Relaxed structures: BaCdPF

Biaxial strain was applied to BaCdPF in the (001) plane. Positive strain is tensile. Indices refer to the conventional cell of the ordered crystal (P4/nmm). The atoms and the rest of the lattice relaxed, so that the only stress is the imposed one.

BaCdPF (P4/nmm), relaxed in PBE (GPAW):
{"group": "P4/nmm", "origin": 2, "cell": {"a": 4.373, "c": 9.626}, "sites": [["Ba", "2c", 0.25, 0.25, 0.8402], ["Cd", "2b", 0.25, 0.75, 0.5], ["F", "2a", 0.25, 0.75, 0], ["P", "2c", 0.25, 0.25, 0.3315]]}

BaCdPF (P4/nmm), +1.5% biaxial strain in the (001) plane, relaxed in LDA (VASP):
{"group": "P4/nmm", "origin": 2, "cell": {"a": 4.317, "c": 9.054}, "sites": [["Ba", "2c", 0.25, 0.25, 0.842], ["Cd", "2b", 0.25, 0.75, 0.5], ["F", "2a", 0.25, 0.75, 0], ["P", "2c", 0.25, 0.25, 0.3255]]}

BaCdPF (P4/nmm), +1.5% biaxial strain in the (001) plane, relaxed in PBE (GPAW):
{"group": "P4/nmm", "origin": 2, "cell": {"a": 4.438, "c": 9.49}, "sites": [["Ba", "2c", 0.25, 0.25, 0.8414], ["Cd", "2b", 0.25, 0.75, 0.5], ["F", "2a", 0.25, 0.75, 0], ["P", "2c", 0.25, 0.25, 0.3315]]}

BaCdPF (P4/nmm), +3% biaxial strain in the (001) plane, relaxed in LDA (VASP):
{"group": "P4/nmm", "origin": 2, "cell": {"a": 4.381, "c": 8.887}, "sites": [["Ba", "2c", 0.25, 0.25, 0.8437], ["Cd", "2b", 0.25, 0.75, 0.5], ["F", "2a", 0.25, 0.75, 0], ["P", "2c", 0.25, 0.25, 0.3251]]}

BaCdPF (P4/nmm), +3% biaxial strain in the (001) plane, relaxed in PBE (GPAW):
{"group": "P4/nmm", "origin": 2, "cell": {"a": 4.504, "c": 9.344}, "sites": [["Ba", "2c", 0.25, 0.25, 0.8428], ["Cd", "2b", 0.25, 0.75, 0.5], ["F", "2a", 0.25, 0.75, 0], ["P", "2c", 0.25, 0.25, 0.3317]]}

BaCdPF (P4/nmm), +4.5% biaxial strain in the (001) plane, relaxed in LDA (VASP):
{"group": "P4/nmm", "origin": 2, "cell": {"a": 4.444, "c": 8.709}, "sites": [["Ba", "2c", 0.25, 0.25, 0.8457], ["Cd", "2b", 0.25, 0.75, 0.5], ["F", "2a", 0.25, 0.75, 0], ["P", "2c", 0.25, 0.25, 0.3246]]}

BaCdPF (P4/nmm), +4.5% biaxial strain in the (001) plane, relaxed in PBE (GPAW):
{"group": "P4/nmm", "origin": 2, "cell": {"a": 4.57, "c": 9.188}, "sites": [["Ba", "2c", 0.25, 0.25, 0.8445], ["Cd", "2b", 0.25, 0.75, 0.5], ["F", "2a", 0.25, 0.75, 0], ["P", "2c", 0.25, 0.25, 0.3318]]}

BaCdPF (P4/nmm), +4.5% biaxial strain in the (001) plane, other dimensions held, relaxed in LDA (VASP):
{"group": "P4/nmm", "origin": 2, "cell": {"a": 4.444, "c": 9.213}, "sites": [["Ba", "2c", 0.25, 0.25, 0.8461], ["Cd", "2b", 0.25, 0.75, 0.5], ["F", "2a", 0.25, 0.75, 0], ["P", "2c", 0.25, 0.25, 0.3308]]}

BaCdPF (P4/nmm), +4.5% biaxial strain in the (001) plane, other dimensions held, relaxed in PBE (GPAW):
{"group": "P4/nmm", "origin": 2, "cell": {"a": 4.57, "c": 9.625}, "sites": [["Ba", "2c", 0.25, 0.25, 0.8449], ["Cd", "2b", 0.25, 0.75, 0.5], ["F", "2a", 0.25, 0.75, 0], ["P", "2c", 0.25, 0.25, 0.3364]]}
